ZrNbSi2As2 (P4mm)

ZrNbSi2As2 was built from TiNbSi2As2 (P4mm) by replacing Ti by Zr.

Method
The geometry is from r2SCAN (our DFT code, 500 eV cutoff) under symmetry constraints. Values from the hybrid HSE06 (our DFT code) follow a separate relaxation.

Computing times, on virtual CPUs of a shared AMD EPYC server
Method | k-points | One run
r2SCAN (our DFT code) | 12×12×5 | 76 s on 1 CPU
r2SCAN+SOC (our DFT code) | 12×12×5 | 2.3 min on 1 CPU
MS1 (VASP) | 12×12×5 | not given
HSE06 (our DFT code) | 10×10×4 | 68 s on 4 CPUs
One run is the wall time to compute the 6-atom cell from scratch, at fixed geometry with those k-points, plus any analysis of its bands, orbitals and charges, which differs between methods.

The plasma energy is the unscreened one, from the bands' slopes on the Fermi surface, which was sampled on a fine grid of its own, and not on the k-mesh. It is not the plasmon's energy, which is shifted by transitions between bands. Among metals that have been measured, Drude fits to optical data mostly come within 10% of such values for simple and noble metals. They are up to about 40% lower for transition metals and their compounds, and lower still for strongly correlated ones. The mean over directions is a root mean square, and can be far from the value in any one direction: here the values in the basal plane and along c differ by a factor of up to 1.9. The resistivity is only the part that phonons cause in a perfect, ordered crystal, by the Boltzmann equation with harmonic phonons and no thermal expansion. In tests, half of 74 compounds measured 1.1 to 2 times r2SCAN's value, or 1.2 to 2.1 times PBEsol's, in part from their defects. A quarter measured more, carbides often several times as much, and a few about a third less than was computed. The mean over directions is the inverse of the mean conductivity, and is near a polycrystal's value. HSE06 tends to make a metal's bands too wide and its moments too large, so a GGA is often nearer to measurement.

Properties
Method | Formation energy (eV/atom) | Volume per atom (Å³) | Resistivity from phonons at 300 K (mean over directions), in μΩ cm | Drude plasma energy (mean over directions), in eV
r2SCAN | −0.738 | 17.13 | 24.3 | 3.65
HSE06 | −0.784 | 16.84 | n/a | n/a

It has no band gap in r2SCAN. It has none in HSE06 either.

Stability
At 0 K, r2SCAN finds no imaginary vibration in a supercell of 192 atoms.

Structure
data_ZrNbSi2As2
_symmetry_space_group_name_H-M 'P4mm'
_symmetry_Int_Tables_number 99
_cell_length_a 3.551
_cell_length_b 3.551
_cell_length_c 8.147
_cell_angle_alpha 90
_cell_angle_beta 90
_cell_angle_gamma 90
loop_
_atom_site_label
_atom_site_fract_x
_atom_site_fract_y
_atom_site_fract_z
Si1 0 0.5 0.7337
Zr1 0 0 0.0027
As1 0 0 0.3582
As2 0.5 0.5 0.1363
Nb1 0.5 0.5 0.4845